Relaxed structures from a DFT study of Ge on Nb's site in Nb2O5 (C2/c)

They can include metastable forms and reference structures, such as a clean host or a free molecule. Learned potentials proposed many of the starting structures, and made any amorphous part.

A periodic cell (GeNb47O120, charge +1), relaxed in r2SCAN:
168
Lattice="-12.7944 0 -0.0595 -3.5454 7.3394 -10.813 -3.5454 -7.3394 -10.813" pbc="T T T"
O -17.402 -0.337 -20.892
O -7.3 0.685 -20.605
Ge -18.162 1.123 -19.999
O -10.199 -0.366 -19.664
O -12.726 0.311 -19.158
O -15.592 -0.283 -18.728
O -11.739 -2.07 -18.266
O -18.123 0.35 -18.319
O -8.141 -0.442 -17.654
Nb -9.935 -1.179 -17.602
Nb -6.382 -1.227 -17.558
Nb -16.242 1.274 -17.557
Nb -12.708 1.286 -17.62
O -14.504 2.037 -17.59
O -17.353 -2.09 -16.96
O -17.337 2.786 -16.96
O -10.96 0.372 -16.941
O -13.504 -0.26 -16.501
O -7.104 -2.731 -16.414
O -7.091 2.159 -16.416
O -9.924 -2.153 -16.065
O -9.923 2.739 -16.056
O -16.302 0.278 -16.041
O -12.449 -2.772 -15.574
O -12.45 2.105 -15.551
O -6.049 -0.36 -15.541
Nb -13.486 -1.22 -14.963
O -8.885 -4.429 -14.889
Nb -10.672 -3.703 -14.896
Nb -7.095 -3.735 -14.875
O -15.256 -1.984 -14.904
Nb -17.054 -1.273 -14.911
O -8.871 0.461 -14.888
Nb -10.65 1.22 -14.885
Nb -7.084 1.18 -14.883
O -15.262 2.911 -14.902
Nb -17.058 3.624 -14.918
Nb -13.482 3.648 -14.883
O -5.283 -2.818 -14.215
O -11.673 -0.35 -14.233
O -5.277 2.072 -14.211
O -11.67 4.54 -14.221
O -14.189 0.304 -13.777
O -14.239 -4.658 -13.662
O -7.799 -2.157 -13.731
O -7.802 2.723 -13.721
O -14.176 5.168 -13.681
O -17.071 -5.192 -13.378
O -10.656 -2.696 -13.369
O -17.049 -0.297 -13.371
O -17.086 4.591 -13.382
O -10.641 2.176 -13.342
O -6.799 -4.527 -12.85
O -13.188 -2.048 -12.927
O -6.768 0.37 -12.836
O -13.161 2.806 -12.848
O -6.795 5.255 -12.847
Nb -11.374 -6.111 -12.18
Nb -7.82 -6.09 -12.211
O -9.611 -5.338 -12.19
Nb -4.979 -3.632 -12.183
Nb -14.113 -3.511 -12.239
Nb -7.751 -1.186 -12.192
Nb -11.303 -1.125 -12.227
O -9.553 -0.425 -12.154
Nb -14.185 1.259 -12.22
Nb -4.965 1.274 -12.164
O -15.969 1.984 -12.215
Nb -11.38 3.734 -12.166
Nb -7.806 3.707 -12.186
O -9.587 4.439 -12.18
Nb -14.219 6.187 -12.158
Nb -5.006 6.152 -12.169
O -15.962 -2.996 -12.145
O -12.375 0.364 -11.561
O -12.565 -4.632 -11.49
O -5.984 -2.056 -11.534
O -5.993 2.812 -11.516
O -12.393 5.265 -11.498
O -14.886 -0.317 -11.074
O -8.509 -2.72 -11.03
O -8.517 2.169 -11.018
O -14.915 4.628 -11.017
O -8.521 7.065 -11.036
O -15.603 -5.807 -10.666
O -11.43 -2.206 -10.733
O -11.331 -7.063 -10.641
O -5.068 -4.544 -10.619
O -4.962 0.29 -10.626
O -11.362 2.723 -10.649
O -4.975 5.19 -10.619
O -13.958 -2.905 -10.178
O -13.885 2.068 -10.171
O -7.487 -5.26 -10.117
O -7.482 -0.358 -10.134
O -7.49 4.531 -10.144
Nb -5.72 -6.113 -9.498
O -10.296 -4.427 -9.521
Nb -12.076 -3.701 -9.525
Nb -8.51 -3.685 -9.485
O -3.902 -1.99 -9.459
Nb -14.916 -1.277 -9.519
Nb -5.685 -1.247 -9.465
O -10.295 0.446 -9.498
Nb -12.078 1.174 -9.494
Nb -8.509 1.182 -9.486
O -3.902 2.9 -9.458
Nb -14.904 3.605 -9.509
Nb -5.688 3.63 -9.472
O -10.291 5.368 -9.49
Nb -12.113 6.083 -9.461
Nb -8.518 6.072 -9.499
O -13.102 -0.385 -8.87
O -13.056 -5.305 -8.834
O -6.702 -2.799 -8.821
O -6.712 2.086 -8.814
O -13.099 4.513 -8.825
O -2.728 -4.741 -8.266
O -9.229 -2.164 -8.323
O -2.829 0.272 -8.315
O -9.235 2.723 -8.321
O -2.834 5.168 -8.295
O -12.08 -2.736 -7.987
O -12.082 2.145 -7.951
O -5.671 -5.184 -7.935
O -5.681 -0.278 -7.923
O -5.683 4.603 -7.929
O -14.591 -2.11 -7.497
O -14.605 2.8 -7.469
O -8.175 -4.503 -7.45
O -8.206 0.366 -7.435
Nb -2.795 -3.683 -6.793
Nb -6.373 -3.604 -6.775
O -4.58 -2.928 -6.809
Nb -12.809 -1.189 -6.808
Nb -9.231 -1.174 -6.782
O -11.018 -0.465 -6.815
Nb -6.406 1.271 -6.768
Nb -2.836 1.253 -6.772
O -4.616 1.988 -6.767
Nb -12.792 3.699 -6.796
Nb -9.223 3.72 -6.796
O -11.011 4.438 -6.792
O -13.827 0.35 -6.162
O -7.412 -2.074 -6.114
O -7.426 2.821 -6.117
O -9.939 -2.7 -5.603
O -3.554 -0.294 -5.62
O -9.946 2.204 -5.595
O -12.793 -2.175 -5.276
O -12.805 2.716 -5.258
O -6.4 0.294 -5.229
O -2.52 -2.827 -4.743
O -8.92 -0.341 -4.741
O -2.531 2.075 -4.726
O -5.338 -1.989 -4.083
Nb -7.118 -1.259 -4.077
Nb -3.538 -1.287 -4.091
O -11.73 0.454 -4.123
Nb -13.516 1.167 -4.105
Nb -9.951 1.194 -4.075
O -1.761 -0.374 -3.421
O -8.151 2.118 -3.407
O -4.285 0.279 -2.931
O -7.12 -0.274 -2.529
O -9.634 0.359 -2.039
O -12.467 -0.509 -1.499
O -2.47 0.377 -0.737

A periodic cell (GeNb19O50, charge +1), relaxed in r2SCAN:
70
Lattice="6.3972 -7.3394 0.0298 -7.8231 -2.4465 5.3619 -4.9713 -7.3394 -5.4214" pbc="T T T"
Nb -3.505 -11.054 -4.155
Nb -0.57 -13.564 -4.065
O -5.242 -6.979 -4.007
Ge -3.45 -6.503 -3.815
O -1.732 -15.024 -3.396
O -1.747 -10.151 -3.428
O 2.139 -11.678 -3.052
O -4.255 -9.51 -2.931
O -0.667 -12.487 -2.564
O -7.11 -10.068 -2.566
O -0.75 -7.624 -2.545
O -3.236 -11.85 -2.095
O -3.3 -6.941 -2.061
O 3.188 -9.382 -1.987
Nb -4.159 -13.296 -1.373
Nb -1.357 -10.979 -1.383
Nb -7.825 -8.553 -1.408
Nb -4.278 -8.607 -1.365
O -6.058 -7.817 -1.372
Nb -1.367 -6.055 -1.377
O -6.009 -12.802 -1.272
Nb 2.186 -10.927 -1.305
O 0.392 -10.216 -1.318
Nb 2.192 -6.059 -1.337
O 0.39 -5.329 -1.347
O -8.853 -11.865 -0.751
O -2.456 -9.453 -0.737
O 3.969 -6.986 -0.664
O -2.432 -4.523 -0.731
O -2.63 -14.433 -0.643
O -4.946 -5.192 -0.298
O 1.417 -2.734 -0.263
O -5.005 -10.1 -0.231
O 1.411 -7.584 -0.17
O -7.877 -14.439 0.097
O -1.449 -12.035 0.096
O -7.805 -9.528 0.128
O -1.447 -7.08 0.132
O -1.393 -2.173 0.164
O -10.374 -10.121 0.576
O -3.952 -7.708 0.641
O -3.941 -2.79 0.582
O -3.92 -12.566 0.664
O 2.458 -5.258 0.688
O -5.422 -14.623 0.993
O -6.758 -11.768 1.328
Nb -8.534 -11.058 1.279
Nb -4.968 -11.043 1.348
O -0.341 -9.322 1.323
Nb -2.13 -8.61 1.316
O -6.765 -6.885 1.264
Nb -8.577 -6.23 1.323
Nb -4.977 -6.161 1.265
Nb -2.113 -3.725 1.318
Nb 1.432 -8.559 1.359
O -0.343 -4.44 1.356
O -3.162 -10.143 1.973
O -9.576 -7.784 1.992
O -3.158 -5.246 1.96
O -5.69 -4.621 2.421
O -5.682 -9.512 2.496
O 0.684 -7.104 2.616
O -2.128 -7.603 2.839
O -8.538 -5.189 2.822
O -4.656 -6.976 3.315
O -4.638 -2.113 3.317
Nb -2.823 -10.973 4.023
O -1.053 -10.201 3.996
Nb -2.86 -6.081 4.01
Nb -5.69 -3.63 3.958

A periodic cell (GeNb19O50, charge +1), relaxed in r2SCAN:
70
Lattice="6.3972 -7.3394 0.0298 -7.8231 -2.4465 5.3619 -4.9713 -7.3394 -5.4214" pbc="T T T"
Nb -3.519 -11.018 -4.114
Nb -0.64 -13.515 -4.049
O -5.293 -6.796 -3.894
Ge -3.627 -6.025 -3.649
O -1.717 -15.033 -3.387
O -1.759 -10.086 -3.401
O 2.082 -11.852 -2.896
O -4.29 -9.501 -2.909
O -0.759 -7.577 -2.577
O -0.76 -12.451 -2.529
O -7.073 -10.083 -2.537
O -3.284 -11.86 -2.056
O -3.285 -6.935 -2.063
O 3.175 -9.409 -1.969
Nb -4.147 -13.387 -1.374
Nb -1.395 -10.969 -1.351
Nb -7.812 -8.552 -1.408
Nb -4.252 -8.556 -1.372
Nb -1.381 -6.055 -1.366
O 0.375 -5.32 -1.361
O -6 -12.845 -1.267
Nb 2.145 -10.932 -1.289
O 0.359 -10.206 -1.279
O -6.046 -7.828 -1.316
Nb 2.17 -6.07 -1.345
O -2.458 -14.341 -0.697
O -8.868 -11.821 -0.684
O -2.475 -9.426 -0.719
O -2.449 -4.532 -0.701
O 3.964 -6.962 -0.649
O -4.991 -10.122 -0.227
O 1.431 -7.588 -0.18
O -4.972 -5.175 -0.224
O 1.438 -2.585 -0.162
O -4.807 -15.601 -0.07
O -7.838 -14.391 0.148
O -1.507 -11.973 0.17
O -7.86 -9.533 0.152
O -1.442 -7.079 0.152
O -1.383 -2.153 0.201
O -10.635 -9.64 0.361
O -4.009 -12.696 0.677
O -3.949 -7.711 0.669
O 2.439 -5.208 0.681
O -3.918 -2.793 0.66
Nb -8.405 -11.091 1.296
Nb -4.891 -11.046 1.332
O -0.342 -9.321 1.323
Nb -2.122 -8.589 1.339
Nb 1.44 -8.583 1.35
O -6.77 -6.9 1.312
Nb -8.565 -6.212 1.33
Nb -4.981 -6.174 1.307
O -0.337 -4.43 1.327
Nb -2.121 -3.73 1.34
O -6.716 -11.822 1.425
O -3.176 -10.165 1.955
O -9.663 -7.701 2.023
O -3.159 -5.248 2.004
O -5.7 -4.631 2.448
O -5.683 -9.521 2.49
O 0.708 -7.103 2.562
O -8.56 -5.192 2.835
O -2.152 -7.608 2.868
O -4.62 -2.108 3.303
O -4.654 -6.966 3.359
O -1.117 -10.231 3.879
Nb -5.734 -3.582 3.938
Nb -2.868 -6.057 4.043
Nb -2.865 -10.984 4.051

A periodic cell (GeNb19O50, charge +1), relaxed in HSE06:
70
Lattice="6.3972 -7.3394 0.0298 -7.8231 -2.4465 5.3619 -4.9713 -7.3394 -5.4214" pbc="T T T"
Nb -0.657 -13.52 -4.082
Nb -3.513 -11.081 -4.058
O -5.279 -6.782 -4.056
Ge -3.56 -6.351 -3.995
O -1.723 -15.017 -3.387
O -1.727 -10.092 -3.386
O -3.525 -4.665 -3.022
O -4.255 -9.564 -2.826
O -0.779 -7.463 -2.673
O -0.695 -12.51 -2.619
O -7.153 -10.046 -2.628
O -3.284 -7.023 -2.149
O -3.147 -11.895 -2.002
O 3.15 -9.454 -2.007
Nb -1.568 -11.002 -1.493
O 0.464 -10.487 -1.512
Nb -7.831 -8.517 -1.422
Nb -4.253 -8.537 -1.388
O -6.047 -7.895 -1.392
O -6.071 -12.797 -1.339
Nb -1.448 -6.086 -1.338
Nb 2.145 -6.068 -1.316
O 0.333 -5.443 -1.347
Nb -4.386 -13.661 -1.121
Nb 2.193 -10.865 -1.137
O -8.867 -11.883 -0.71
O -2.434 -9.448 -0.735
O 3.949 -7.015 -0.666
O -2.423 -14.346 -0.618
O -2.428 -4.574 -0.621
O -4.923 -5.227 -0.198
O -4.952 -15.066 -0.122
O -4.957 -10.037 -0.137
O 1.44 -7.583 -0.097
O 1.454 -2.728 -0.094
O -7.861 -14.418 0.074
O -7.852 -9.525 0.051
O -1.486 -7.102 0.101
O -1.475 -2.201 0.123
O -1.376 -11.852 0.165
O -3.953 -12.536 0.613
O -10.389 -10.107 0.632
O -4.001 -2.789 0.592
O -3.96 -7.686 0.654
O 2.459 -5.236 0.691
Nb -8.446 -5.92 1.175
O -6.783 -11.647 1.319
Nb -8.573 -10.991 1.258
Nb -4.993 -11.012 1.339
O -0.365 -9.215 1.346
Nb -2.178 -8.619 1.338
O -6.773 -6.787 1.318
Nb -4.946 -6.157 1.319
Nb -2.099 -3.738 1.343
Nb 1.381 -8.472 1.443
O -0.344 -4.388 1.382
O -3.176 -10.125 2
O -3.181 -5.226 1.999
O -9.939 -7.468 2.144
O -5.662 -9.523 2.57
O 0.743 -7.065 2.619
O -5.663 -4.642 2.556
O -2.182 -7.597 2.794
O -8.573 -5.13 2.767
O -4.668 -2.122 3.343
O -4.676 -7.013 3.365
Nb -2.866 -10.98 4.039
O -1.082 -10.349 4.042
Nb -2.896 -6.076 4.025
Nb -5.68 -3.629 4.025

A periodic cell (GeNb19O50, net moment 1 μB), relaxed in HSE06:
70
Lattice="6.3972 -7.3394 0.0298 -7.8231 -2.4465 5.3619 -4.9713 -7.3394 -5.4214" pbc="T T T"
Nb -0.603 -13.523 -4.076
Nb -3.521 -11.099 -4.027
O -5.234 -6.713 -4.045
Ge -3.545 -5.959 -3.847
O -1.694 -15.033 -3.377
O -1.737 -10.1 -3.397
O 2.164 -11.909 -2.82
O -4.251 -9.528 -2.828
O -0.729 -12.49 -2.618
O -7.143 -10.071 -2.619
O -0.734 -7.599 -2.599
O -3.284 -6.939 -2.163
O -3.239 -11.924 -2.031
O 3.164 -9.435 -1.98
O -6.065 -12.791 -1.376
Nb -1.511 -11.043 -1.392
O 0.327 -10.364 -1.361
Nb -7.841 -8.541 -1.408
Nb -4.216 -8.51 -1.396
O -6.048 -7.937 -1.351
Nb -1.427 -6.054 -1.406
O 0.363 -5.437 -1.366
Nb 2.116 -10.931 -1.312
Nb 2.17 -6.075 -1.321
Nb -4.318 -13.586 -1.234
O -2.396 -14.358 -0.694
O -8.849 -11.895 -0.709
O -2.471 -9.452 -0.724
O 3.974 -7 -0.653
O -2.445 -4.56 -0.712
O -4.941 -5.159 -0.158
O -4.911 -14.943 -0.077
O -4.946 -10.043 -0.146
O 1.472 -7.594 -0.106
O -1.493 -7.089 0.045
O 1.484 -2.629 -0.031
O -7.86 -14.417 0.065
O -1.466 -11.978 0.124
O -7.97 -9.555 0.093
O -1.448 -2.178 0.122
O -3.953 -7.671 0.636
O -3.93 -12.556 0.676
O -10.423 -10 0.667
O 2.433 -5.216 0.676
O -3.952 -2.778 0.654
Nb -8.462 -11.092 1.323
Nb -4.899 -11.017 1.329
O -0.343 -9.215 1.328
Nb -2.131 -8.597 1.299
O -6.753 -6.803 1.309
Nb -8.543 -6.167 1.295
Nb -4.951 -6.169 1.307
O -0.359 -4.344 1.318
Nb -2.159 -3.715 1.317
O -6.71 -11.707 1.355
Nb 1.46 -8.565 1.385
O -3.146 -10.118 1.983
O -9.596 -7.685 1.957
O -3.179 -5.226 1.988
O -5.686 -4.659 2.531
O -5.635 -9.524 2.567
O 0.753 -7.119 2.615
O -2.173 -7.586 2.762
O -8.571 -5.18 2.777
O -4.666 -7.008 3.347
O -4.672 -2.156 3.366
Nb -2.874 -10.99 4.028
O -1.081 -10.358 4
Nb -2.876 -6.072 4.013
Nb -5.697 -3.674 3.997

A periodic cell (GeNb19O50, charge -1), relaxed in HSE06:
70
Lattice="6.3972 -7.3394 0.0298 -7.8231 -2.4465 5.3619 -4.9713 -7.3394 -5.4214" pbc="T T T"
Nb -0.58 -13.531 -4.077
O -5.21 -6.73 -4.067
Nb -3.524 -11.107 -4.031
Ge -3.445 -6.118 -3.939
O -1.687 -15.026 -3.414
O -1.753 -10.11 -3.389
O 2.217 -11.987 -2.839
O -4.247 -9.542 -2.815
O -0.719 -12.509 -2.613
O -7.132 -10.057 -2.628
O -0.746 -7.585 -2.579
O -3.253 -6.965 -2.136
O -3.229 -11.93 -2.021
O 3.141 -9.449 -2.006
O -6.063 -12.779 -1.373
Nb -1.512 -11.044 -1.397
Nb 2.123 -10.99 -1.368
O 0.332 -10.402 -1.393
Nb -7.824 -8.531 -1.41
Nb -4.22 -8.513 -1.386
O -6.025 -7.898 -1.389
Nb -1.435 -6.058 -1.387
O 0.362 -5.437 -1.353
Nb 2.168 -6.07 -1.305
Nb -4.32 -13.591 -1.234
O -2.396 -14.344 -0.686
O -8.849 -11.887 -0.712
O -2.455 -9.447 -0.711
O 3.975 -7 -0.662
O -2.451 -4.557 -0.713
O -4.905 -14.953 -0.103
O -4.944 -10.025 -0.136
O 1.465 -7.598 -0.113
O -4.944 -5.149 -0.138
O 1.465 -2.702 -0.058
O -7.852 -14.415 0.067
O -1.47 -11.97 0.128
O -7.842 -9.511 0.071
O -1.491 -7.073 0.07
O -1.463 -2.177 0.103
O -3.958 -12.555 0.683
O -10.365 -10.067 0.658
O -3.959 -7.648 0.663
O 2.447 -5.233 0.683
O -3.956 -2.778 0.652
O -6.787 -11.633 1.305
Nb -8.626 -11.006 1.296
Nb -4.996 -11.033 1.325
O -0.353 -9.2 1.334
Nb -2.159 -8.604 1.316
O -6.759 -6.773 1.329
Nb -8.562 -6.16 1.289
Nb -4.963 -6.131 1.348
O -0.375 -4.344 1.322
Nb -2.166 -3.702 1.312
Nb 1.461 -8.574 1.378
O -9.573 -7.695 1.942
O -3.157 -10.113 1.991
O -3.172 -5.218 1.999
O -5.636 -9.52 2.579
O 0.76 -7.111 2.607
O -5.653 -4.637 2.61
O -2.176 -7.583 2.779
O -8.584 -5.178 2.78
O -4.663 -7.005 3.364
O -4.653 -2.126 3.367
Nb -2.889 -10.992 4.004
O -1.094 -10.35 4.017
Nb -2.873 -6.058 4.023
Nb -5.695 -3.611 4.083

A periodic cell (GeNb19O50, net moment 1 μB), relaxed in HSE06:
70
Lattice="6.3972 -7.3394 0.0298 -7.8231 -2.4465 5.3619 -4.9713 -7.3394 -5.4214" pbc="T T T"
Nb -0.59 -13.528 -4.065
Nb -3.514 -11.058 -4.084
O -5.225 -6.737 -4.037
Ge -3.452 -6.19 -3.832
O -1.697 -15.012 -3.403
O -1.753 -10.105 -3.389
O 2.22 -11.998 -2.84
O -4.247 -9.53 -2.824
O -0.743 -12.487 -2.603
O -7.143 -10.054 -2.613
O -0.745 -7.586 -2.572
O -3.255 -6.981 -2.094
O -3.256 -11.896 -2.048
O 3.153 -9.457 -2.005
Nb -4.207 -13.401 -1.365
Nb -1.418 -10.984 -1.391
Nb 2.173 -11.006 -1.361
O 0.371 -10.364 -1.363
Nb -7.825 -8.544 -1.42
Nb -4.236 -8.543 -1.364
O -6.042 -7.894 -1.38
Nb -1.404 -6.063 -1.372
O -6.03 -12.853 -1.32
Nb 2.18 -6.074 -1.305
O 0.375 -5.427 -1.345
O -2.524 -14.384 -0.684
O -8.846 -11.884 -0.718
O -2.451 -9.452 -0.717
O -2.441 -4.555 -0.705
O 3.977 -6.995 -0.649
O -4.926 -15.068 -0.101
O -4.95 -10.047 -0.141
O 1.47 -7.589 -0.111
O -4.936 -5.152 -0.142
O 1.455 -2.685 -0.109
O -7.853 -14.417 0.081
O -1.493 -11.992 0.081
O -7.849 -9.509 0.069
O -1.482 -7.074 0.085
O -1.459 -2.177 0.104
O -3.977 -12.574 0.673
O -10.37 -10.062 0.668
O -3.962 -7.656 0.669
O 2.445 -5.212 0.687
O -3.949 -2.774 0.654
O -6.788 -11.635 1.312
Nb -8.616 -10.998 1.293
Nb -4.995 -11.043 1.336
O -0.352 -9.203 1.33
Nb -2.163 -8.6 1.33
O -6.773 -6.764 1.304
Nb -8.59 -6.169 1.291
Nb -4.971 -6.136 1.343
O -0.364 -4.332 1.339
Nb -2.157 -3.706 1.319
Nb 1.457 -8.591 1.364
O -3.162 -10.118 1.988
O -9.584 -7.712 1.961
O -3.156 -5.217 1.999
O -5.634 -9.524 2.581
O 0.752 -7.073 2.59
O -5.649 -4.625 2.587
O -2.178 -7.589 2.793
O -8.588 -5.179 2.77
O -4.666 -2.107 3.348
O -4.656 -6.997 3.367
Nb -2.882 -10.983 4.011
O -1.092 -10.342 4.005
Nb -2.883 -6.072 4.034
Nb -5.693 -3.592 4.053

A periodic cell (GeNb19O50, charge +1), relaxed in DD-RSH-CAM:
70
Lattice="6.3972 -7.3394 0.0298 -7.8231 -2.4465 5.3619 -4.9713 -7.3394 -5.4214" pbc="T T T"
Nb -0.658 -13.515 -4.086
Nb -3.507 -11.072 -4.053
O -5.287 -6.763 -4.044
Ge -3.57 -6.367 -3.966
O -1.723 -15.003 -3.37
O -1.716 -10.071 -3.383
O -3.501 -4.711 -3.025
O -4.241 -9.569 -2.812
O -7.17 -10.034 -2.653
O -0.79 -7.451 -2.687
O -0.699 -12.495 -2.642
O -3.294 -7.041 -2.156
O -3.121 -11.867 -2.029
O 3.153 -9.475 -2.025
Nb -1.571 -10.99 -1.521
O 0.488 -10.508 -1.516
Nb -7.834 -8.522 -1.435
Nb -4.249 -8.549 -1.381
O -6.052 -7.934 -1.385
Nb -1.443 -6.084 -1.351
O -6.08 -12.847 -1.323
Nb 2.154 -6.082 -1.304
O 0.34 -5.476 -1.335
Nb -4.404 -13.7 -1.075
Nb 2.199 -10.864 -1.12
O -8.866 -11.892 -0.702
O -2.44 -9.453 -0.734
O 3.952 -7.034 -0.661
O -2.428 -14.354 -0.606
O -2.425 -4.583 -0.614
O -4.904 -5.215 -0.175
O -4.958 -15.098 -0.103
O -4.943 -10.031 -0.116
O 1.455 -7.566 -0.067
O 1.467 -2.716 -0.076
O -7.872 -9.533 0.027
O -7.881 -14.434 0.055
O -1.377 -11.848 0.137
O -1.507 -7.108 0.075
O -1.491 -2.217 0.092
O -3.961 -12.539 0.591
O -10.395 -10.098 0.637
O -4.009 -2.772 0.582
O -3.963 -7.673 0.65
O 2.455 -5.22 0.686
Nb -8.43 -5.898 1.145
Nb -8.573 -10.968 1.249
O -6.783 -11.604 1.32
Nb -4.989 -11.004 1.348
O -0.372 -9.169 1.349
Nb -2.19 -8.602 1.327
O -6.76 -6.745 1.317
Nb -4.933 -6.146 1.329
Nb -2.098 -3.731 1.334
O -0.344 -4.35 1.381
Nb 1.372 -8.452 1.467
O -3.18 -10.112 1.997
O -3.178 -5.215 2.007
O -9.923 -7.486 2.158
O -5.648 -9.535 2.592
O -5.647 -4.647 2.58
O 0.758 -7.065 2.651
O -8.591 -5.117 2.73
O -2.202 -7.586 2.772
O -4.673 -2.129 3.338
O -4.677 -7.026 3.363
Nb -2.869 -10.993 4.02
O -1.084 -10.392 4.036
Nb -2.912 -6.084 4.023
Nb -5.676 -3.636 4.036

A periodic cell (GeNb19O50, net moment 1 μB), relaxed in DD-RSH-CAM:
70
Lattice="6.3972 -7.3394 0.0298 -7.8231 -2.4465 5.3619 -4.9713 -7.3394 -5.4214" pbc="T T T"
Nb -0.598 -13.513 -4.083
Nb -3.511 -11.092 -4.021
O -5.227 -6.677 -4.043
Ge -3.547 -5.942 -3.814
O -1.691 -15.025 -3.371
O -1.729 -10.09 -3.393
O 2.177 -11.913 -2.799
O -4.229 -9.521 -2.815
O -0.737 -12.485 -2.64
O -7.162 -10.067 -2.645
O -0.75 -7.59 -2.619
O -3.286 -6.942 -2.164
O -3.221 -11.907 -2.051
O 3.166 -9.447 -1.978
O -6.068 -12.827 -1.385
Nb -1.529 -11.053 -1.407
O 0.33 -10.398 -1.366
Nb -7.848 -8.552 -1.413
Nb -4.215 -8.511 -1.389
O -6.051 -7.98 -1.352
Nb -1.433 -6.058 -1.415
O 0.363 -5.474 -1.368
Nb 2.108 -10.93 -1.299
Nb 2.174 -6.078 -1.31
Nb -4.334 -13.604 -1.203
O -2.401 -14.382 -0.685
O -8.844 -11.913 -0.711
O -2.475 -9.46 -0.719
O -2.437 -4.573 -0.706
O 3.98 -7.014 -0.644
O -4.933 -10.039 -0.129
O 1.488 -7.58 -0.076
O -4.927 -5.151 -0.139
O -4.914 -14.925 -0.046
O -7.87 -14.431 0.04
O -1.513 -7.1 0.022
O 1.503 -2.622 -0.016
O -1.483 -11.99 0.099
O -7.979 -9.571 0.072
O -1.459 -2.186 0.106
O -3.961 -7.659 0.629
O -3.954 -2.77 0.642
O -3.933 -12.547 0.655
O -10.425 -9.991 0.659
O 2.433 -5.204 0.669
Nb -8.457 -11.083 1.317
Nb -4.884 -11.001 1.336
O -0.343 -9.17 1.328
Nb -2.13 -8.586 1.284
O -6.756 -6.765 1.308
Nb -8.544 -6.159 1.283
Nb -4.944 -6.16 1.311
O -0.353 -4.304 1.325
Nb -2.16 -3.711 1.306
O -6.707 -11.664 1.362
Nb 1.47 -8.552 1.4
O -3.15 -10.109 1.979
O -9.605 -7.681 1.961
O -3.179 -5.22 1.989
O -5.619 -9.532 2.593
O -5.669 -4.671 2.553
O -2.189 -7.579 2.739
O 0.773 -7.135 2.653
O -8.588 -5.176 2.751
O -4.67 -7.021 3.342
O -4.671 -2.17 3.366
Nb -2.882 -11.001 4.023
O -1.084 -10.403 3.999
Nb -2.887 -6.082 4.001
Nb -5.693 -3.688 4.007

A periodic cell (GeNb19O50, charge -1), relaxed in DD-RSH-CAM:
70
Lattice="6.3972 -7.3394 0.0298 -7.8231 -2.4465 5.3619 -4.9713 -7.3394 -5.4214" pbc="T T T"
Nb -0.582 -13.523 -4.084
O -5.212 -6.697 -4.064
Nb -3.519 -11.097 -4.024
Ge -3.442 -6.112 -3.933
O -1.684 -15.015 -3.407
O -1.749 -10.098 -3.385
O 2.232 -11.995 -2.818
O -4.232 -9.549 -2.794
O -0.733 -12.5 -2.635
O -7.148 -10.049 -2.649
O -0.759 -7.578 -2.599
O -3.256 -6.973 -2.146
O -3.225 -11.935 -2.028
O 3.14 -9.461 -2.012
O -6.068 -12.823 -1.371
Nb -1.515 -11.048 -1.406
Nb 2.132 -10.999 -1.361
O 0.336 -10.441 -1.393
Nb -7.83 -8.537 -1.417
Nb -4.216 -8.518 -1.381
O -6.025 -7.936 -1.389
Nb -1.441 -6.066 -1.4
O 0.361 -5.477 -1.353
Nb 2.172 -6.078 -1.295
Nb -4.315 -13.596 -1.224
O -2.395 -14.357 -0.678
O -8.845 -11.899 -0.706
O -2.455 -9.457 -0.708
O 3.977 -7.011 -0.655
O -2.446 -4.568 -0.708
O -4.89 -14.942 -0.081
O -4.929 -10.015 -0.114
O 1.48 -7.59 -0.089
O -4.928 -5.141 -0.116
O -7.869 -14.426 0.045
O -7.857 -9.52 0.049
O -1.509 -7.082 0.044
O 1.48 -2.692 -0.038
O -1.486 -11.979 0.105
O -1.48 -2.187 0.081
O -3.961 -12.544 0.676
O -10.363 -10.057 0.653
O -3.964 -7.637 0.657
O 2.439 -5.218 0.675
O -3.958 -2.767 0.651
O -6.784 -11.595 1.305
Nb -8.628 -11 1.288
Nb -4.989 -11.023 1.333
O -0.354 -9.161 1.334
Nb -2.164 -8.596 1.307
O -6.76 -6.732 1.329
Nb -8.568 -6.154 1.281
O -0.374 -4.304 1.324
Nb -2.171 -3.695 1.305
Nb 1.466 -8.568 1.388
Nb -4.959 -6.124 1.356
O -9.572 -7.685 1.947
O -3.152 -10.101 1.997
O -3.17 -5.208 2.004
O -5.62 -9.529 2.602
O 0.775 -7.123 2.634
O -5.637 -4.644 2.631
O -2.193 -7.576 2.757
O -8.602 -5.17 2.758
O -4.667 -7.017 3.359
O -4.656 -2.136 3.364
Nb -2.894 -10.998 3.996
O -1.092 -10.392 4.02
Nb -2.882 -6.067 4.015
Nb -5.688 -3.619 4.09
